Relaxed structures: NiMn

One point defect at a time was put into NiMn: Mn vacancy; Ni-on-Mn antisite; Mn-on-Ni antisite. The perfect cell has 32 atoms. Its lattice was held, and the atoms relaxed.

A neutral Mn vacancy in NiMn (Pm-3m), 32-atom cell, spin-polarized, relaxed in PBE (VASP):
{"group": "Fm-3m", "cell": {"a": 11.682}, "sites": [["Mn", "4b", 0, 0, 0.5], ["Mn", "8c", 0.25, 0.25, 0.25], ["Mn", "24d", 0, 0.25, 0.25], ["Mn", "24e", 0, 0, 0.2477], ["Ni", "32f", 0.1243, 0.1243, 0.1243], ["Ni", "32f", 0.1245, 0.1245, 0.3755]]}

A neutral Ni-on-Mn antisite in NiMn (Pm-3m), 32-atom cell, spin-polarized, relaxed in PBE (VASP):
{"group": "Fm-3m", "cell": {"a": 11.682}, "sites": [["Mn", "4b", 0, 0, 0.5], ["Mn", "8c", 0.25, 0.25, 0.25], ["Mn", "24d", 0, 0.25, 0.25], ["Mn", "24e", 0, 0, 0.2452], ["Ni", "4a", 0, 0, 0], ["Ni", "32f", 0.1244, 0.1244, 0.3756], ["Ni", "32f", 0.1262, 0.1262, 0.1262]]}
